Relaxed structures: KLi2Sb

In KLi2Sb, one Sb atom in 8 was replaced by Sn, Te or Bi. All runs used one cell of 32 atoms, in which the atoms and the lattice relaxed.

Sn substituting for Sb in KLi2Sb (R3m), 1 in 8, spin-polarized, relaxed in PBEsol (VASP):
{"group": "R3m", "cell": {"a": 9.52, "c": 36.53}, "sites": [["K", "3a", 0, 0, 0.0001], ["K", "3a", 0, 0, 0.4997], ["K", "9b", 0.0016, 0.5008, 0.4995], ["K", "9b", 0.1673, 0.3345, 0.3337], ["Li", "3a", 0, 0, 0.0862], ["Li", "3a", 0, 0, 0.2382], ["Li", "3a", 0, 0, 0.5867], ["Li", "3a", 0, 0, 0.74], ["Li", "9b", 0.0002, 0.5001, 0.739], ["Li", "9b", 0.0017, 0.5009, 0.2398], ["Li", "9b", 0.1668, 0.3335, 0.4199], ["Li", "9b", 0.1678, 0.3357, 0.9212], ["Sb", "3a", 0, 0, 0.4034], ["Sb", "9b", 0.0002, 0.5001, 0.4034], ["Sb", "9b", 0.0002, 0.5001, 0.9033], ["Sn", "3a", 0, 0, 0.9025]]}

Te substituting for Sb in KLi2Sb (R3m), 1 in 8, spin-polarized, relaxed in PBEsol (VASP):
{"group": "R3m", "cell": {"a": 9.494, "c": 36.988}, "sites": [["K", "3a", 0, 0, 0.5014], ["K", "3a", 0, 0, 0.9976], ["K", "9b", 0.0083, 0.5042, 0.5022], ["K", "9b", 0.1668, 0.3335, 0.3318], ["Li", "3a", 0, 0, 0.2602], ["Li", "3a", 0, 0, 0.4123], ["Li", "3a", 0, 0, 0.7629], ["Li", "3a", 0, 0, 0.9129], ["Li", "9b", 0.0004, 0.5002, 0.2607], ["Li", "9b", 0.0092, 0.5046, 0.4118], ["Li", "9b", 0.1668, 0.3336, 0.246], ["Li", "9b", 0.1696, 0.3392, 0.0952], ["Sb", "3a", 0, 0, 0.5964], ["Sb", "9b", 0.0002, 0.5001, 0.5968], ["Sb", "9b", 0.1668, 0.3336, 0.43], ["Te", "3a", 0, 0, 0.0961]]}

Bi substituting for Sb in KLi2Sb (R3m), 1 in 8, relaxed in PBEsol (VASP):
{"group": "R3m", "cell": {"a": 9.547, "c": 36.378}, "sites": [["Bi", "3a", 0, 0, 0.9025], ["K", "3a", 0, 0, 0.0004], ["K", "3a", 0, 0, 0.5002], ["K", "9b", 0.1668, 0.3335, 0.3336], ["K", "9b", 0.1679, 0.3359, 0.8333], ["Li", "3a", 0, 0, 0.0863], ["Li", "3a", 0, 0, 0.2392], ["Li", "3a", 0, 0, 0.5867], ["Li", "3a", 0, 0, 0.7396], ["Li", "9b", 0.003, 0.5015, 0.2395], ["Li", "9b", 0.1667, 0.3334, 0.0727], ["Li", "9b", 0.1667, 0.3334, 0.4199], ["Li", "9b", 0.1682, 0.3365, 0.9201], ["Sb", "3a", 0, 0, 0.4036], ["Sb", "9b", 0.0001, 0.5001, 0.9035], ["Sb", "9b", 0.1667, 0.3334, 0.7367]]}
